Zr2Ir2Al3Ga (Cm)

This crystal was modelled from ZrIrGa2 (Cmcm) by replacing 75% of the Ga by Al in an ordered pattern.

Method
We optimised the atoms and lattice with plane-wave r2SCAN in VASP, keeping the symmetry. For comparison we relaxed it with PBEsol (GPAW) and the machine-learned potential SevenNet-l3i5.

Computing times, on virtual CPUs of a shared Intel Xeon server
Method | k-points | One run
r2SCAN (VASP) | 10×10×6 | not given
r2SCAN (GPAW) | 10×10×6 | 7 min on 8 CPUs
PBEsol (GPAW) | 10×10×6 | 2.7 min on 8 CPUs
SevenNet-l3i5 | n/a | under 1 s on 1 CPU
One run is the wall time to compute the 8-atom cell from scratch, at fixed geometry with those k-points, plus any analysis of its bands, orbitals and charges, which differs between methods.

The density of states is a broadened average over interpolated bands, and can be 20% or more from the value at the Fermi level itself.

Structure
Monoclinic, Cm (No. 8), with a = 9.731 Å, b = 4.170 Å, c = 6.662 Å, β = 90.3°
Al 2a (0.363, 0, 0.948), 2a (0.641, 0, 0.447), 2a (0.361, 0, 0.552)
Ga 2a (0.629, 0, 0.048)
Zr 2a (0.077, 0, 0.753), 2a (0.923, 0, 0.249)
Ir 2a (0.795, 0, 0.752), 2a (0.210, 0, 0.250)

Properties
Property | r2SCAN | PBEsol | SevenNet-l3i5
Formation energy (eV/atom) | −0.876 | −0.766 | −0.821
Volume per atom (Å³) | 16.90 | 16.69 | 17.07
Bulk modulus (GPa) | n/a | n/a | 140
Density of states within 0.4 eV of E_F (states/eV per atom) | 0.46 | 0.51 | n/a

It has no band gap in r2SCAN, and the states at the Fermi level are mainly Zr d and Ir d.

Stability
At 0 K, SevenNet-l3i5 finds a vibration that is very soft or unstable.